Pb5MgSe3S3 (P4/mmm)

This crystal was built from Pb5SnS6 (P4/mmm; itself made from PbS by substitution) by making a 1 + 1 superlattice of S and Se (100) planes ({110} on the underlying cubic axes), then replacing Sn by Mg.

Method
Structure relaxed by PBEsol in our DFT code. Relaxed separately: the hybrid HSE06 (VASP), the machine-learned potential PET-MAD-S 1.6 and r2SCAN (our DFT code).

Computing times, on virtual CPUs of a shared AMD EPYC server
Method | k-points | One run
PBEsol (our DFT code) | 6×6×2 | 31 s on 1 CPU
r2SCAN (our DFT code) | 6×6×2 | 28 s on 1 CPU
MN15 (VASP) | 4×4×1 | not given
HSE06 (VASP) | 4×4×1 | not given
PET-MAD-S 1.6 | n/a | under 1 s on 1 CPU
One run is the wall time to compute the 12-atom cell from scratch, at fixed geometry with those k-points, plus any analysis of its bands, orbitals and charges, which differs between methods. Semilocal runs correct the energies, forces and stresses of HSE06 (VASP) for a coarse k-mesh, and a single run's time leaves them out.

Spin-orbit coupling is left out of the properties listed below, though the crystal holds Pb. The formation energy's elemental references include the S8 molecule. The HSE06 k-mesh is coarse, which can put its gap about 0.1 eV off.

Structure
data_Pb5MgSe3S3
_symmetry_space_group_name_H-M 'P4/mmm'
_symmetry_Int_Tables_number 123
_cell_length_a 4.193
_cell_length_b 4.193
_cell_length_c 17.757
_cell_angle_alpha 90
_cell_angle_beta 90
_cell_angle_gamma 90
loop_
_atom_site_label
_atom_site_fract_x
_atom_site_fract_y
_atom_site_fract_z
Se1 0 0 0
S1 0.5 0.5 0.1478
Se2 0 0 0.3324
S2 0.5 0.5 0.5
Mg1 0.5 0.5 0
Pb1 0 0 0.1593
Pb2 0.5 0.5 0.331
Pb3 0 0 0.5

Mg has 2 S at 2.63 and 4 Se at 2.97 Å.

Stability
At 0 K, PBEsol finds a vibration that is very soft or unstable.

Properties
Property | PBEsol | HSE06 | PET-MAD-S 1.6 | r2SCAN
Band gap (eV) | 0.21 | 0.83 | n/a | 0.67
Formation energy (eV/atom) | −0.637 | −0.676 | −0.789 | −0.779
Volume per atom (Å³) | 26.02 | 26.85 | 27.02 | 26.96
Bulk modulus (GPa) | 55 | n/a | 49 | 51
Harmonic-mean electron mass (m_e) | n/a | 0.298 | n/a | 0.298
Harmonic-mean hole mass (m_e) | n/a | 0.17 | n/a | 0.17

The PBEsol gap is so narrow that the bands may be crossed or inverted.